Relaxed structures: WO3

The amount of Ta in strained WO3 was varied, by putting it in place of one W atom in cells of 32 and 16 atoms. In each cell the atoms and the lattice normal to the strained plane relaxed.

WO3 (Cmcm), under +2.4% of biaxial strain in the (010) plane, relaxed in PBE (VASP):
{"group": "Cmcm", "cell": {"a": 5.645, "b": 5.419, "c": 7.718}, "sites": [["O", "4b", 0, 0.5, 0], ["O", "8g", 0.2452, 0.239, 0.75], ["W", "4c", 0, 0.4521, 0.75]]}

WO3 (Cmcm), under +2.4% of biaxial strain in the (010) plane, relaxed in AM05 (Quantum ESPRESSO):
{"group": "Cmcm", "cell": {"a": 5.645, "b": 5.345, "c": 7.718}, "sites": [["O", "4b", 0, 0.5, 0], ["O", "8g", 0.2453, 0.2399, 0.75], ["W", "4c", 0, 0.4545, 0.75]]}

Ta substituting for W in WO3 (Cmcm), under +2.4% of biaxial strain in the (010) plane, 12.5% Ta, relaxed in PBE (VASP):
{"group": "Fmm2", "cell": {"a": 11.291, "b": 15.437, "c": 10.843}, "sites": [["O", "8c", 0, 0.1238, 0.8765], ["O", "8c", 0, 0.1295, 0.3759], ["O", "8d", 0.123, 0, 0.0073], ["O", "8d", 0.1258, 0, 0.7574], ["O", "8d", 0.1277, 0, 0.5074], ["O", "8d", 0.1295, 0, 0.2526], ["O", "16e", 0.1229, 0.2484, 0.7439], ["O", "16e", 0.1276, 0.2481, 0.9943], ["O", "16e", 0.2489, 0.1258, 0.6262], ["Ta", "4a", 0, 0, 0.3925], ["W", "4a", 0, 0, 0.901], ["W", "8b", 0.25, 0.25, 0.1013], ["W", "8c", 0, 0.2497, 0.8506], ["W", "8d", 0.2443, 0, 0.6454]]}

Ta substituting for W in WO3 (Cmcm), under +2.4% of biaxial strain in the (010) plane, 25% Ta, relaxed in PBE (VASP):
{"group": "Imm2", "cell": {"a": 5.645, "b": 15.437, "c": 5.432}, "sites": [["O", "4c", 0.2437, 0, 0.2395], ["O", "4c", 0.2454, 0, 0.7313], ["O", "4d", 0, 0.1259, 0.4937], ["O", "4d", 0, 0.3714, 0.4972], ["O", "8e", 0.2452, 0.2496, 0.7626], ["Ta", "2b", 0, 0.5, 0.4627], ["W", "2a", 0, 0, 0.466], ["W", "4d", 0, 0.2502, 0.5489]]}

Ta substituting for W in WO3 (Cmcm), under +2.4% of biaxial strain in the (010) plane, 25% Ta, relaxed in AM05 (Quantum ESPRESSO):
{"group": "Imm2", "cell": {"a": 5.645, "b": 15.437, "c": 5.36}, "sites": [["O", "4c", 0.244, 0, 0.2405], ["O", "4c", 0.2447, 0, 0.7334], ["O", "4d", 0, 0.1259, 0.4936], ["O", "4d", 0, 0.3713, 0.496], ["O", "8e", 0.2451, 0.2497, 0.7614], ["Ta", "2b", 0, 0.5, 0.4659], ["W", "2a", 0, 0, 0.4689], ["W", "4d", 0, 0.2502, 0.5463]]}
